Tetragonal HfZrCAs from first principles

This crystal was modelled from HfZrCN (P4/mmm; itself made from HfN by substitution) by replacing N by As.

How was it computed?
Structure relaxed by PBEsol in a DFT program. Relaxed separately: the machine-learned potential SevenNet-0.

Computing times, on virtual CPUs of a shared Intel Xeon (Granite Rapids) server
Method | k-points | One run
PBEsol | 12×12×8 | 38 s on 1 CPU
r2SCAN | 12×12×8 | 65 s on 1 CPU
SevenNet-0 | n/a | under 1 s on 1 CPU
One run is the wall time to compute the 4-atom cell from scratch, at fixed geometry with those k-points, plus any analysis of its bands, orbitals and charges, which differs between methods.

A machine-learned potential finds that this structure, once disturbed, distorts and gains at least 66 meV per atom. The formation energy's elemental references include diamond-cubic C. The plasma energy is the unscreened one, from the bands' slopes on the Fermi surface, which was sampled on a fine grid of its own, and not on the k-mesh. It is not the plasmon's energy, which is shifted by transitions between bands. Among metals that have been measured, Drude fits to optical data mostly come within 10% of such values for simple and noble metals. They are up to about 40% lower for transition metals and their compounds, and lower still for strongly correlated ones. The mean over directions is a root mean square. Spin-orbit coupling can matter with Hf: in tests on metals with 5d elements, it lowered the plasma energy by 5% typically and 17% at most. The product ρλ of resistivity and mean free path follows from the Fermi surface alone, which was sampled on a fine grid of its own, and not on the k-mesh. It assumes one mean free path λ for all electrons, and gives neither ρ nor λ by itself. The smaller it is, the less resistivity a thin film's or wire's surfaces add. As a guide to real films it is rough: among metals that have been measured, fits to resistivity against thickness match it for some, and are larger for most, at times tenfold. The mean over directions is a harmonic one. Spin-orbit coupling can matter with Hf: in tests on W and Pt, it raised ρλ by 10 to 25%.

Where are the atoms?
The crystal is tetragonal (P4/mmm). Its primitive cell in fractional coordinates:
a, b, c = 3.573, 3.573, 5.051 Å; α, β, γ = 90°, 90°, 90°
C 0 0 0.5
As 0.5 0.5 0
Zr 0.5 0.5 0.5
Hf 0 0 0

What does the calculation predict?
Method | Formation energy (eV/atom) | Volume per atom (Å³) | Drude plasma energy (mean over directions), in eV | Resistivity times mean free path, ρλ (mean over directions), in 10⁻¹⁶ Ω m²
PBEsol | −0.595 | 16.12 | 5.54 | 12.4
SevenNet-0 | −0.586 | 16.39 | n/a | n/a

It has no band gap in PBEsol, and the states at the Fermi level are mainly Zr d and Hf d.

What is known of its stability?
At 0 K, PBEsol finds it unstable, with imaginary vibration at the zone centre (down to 52i cm⁻¹).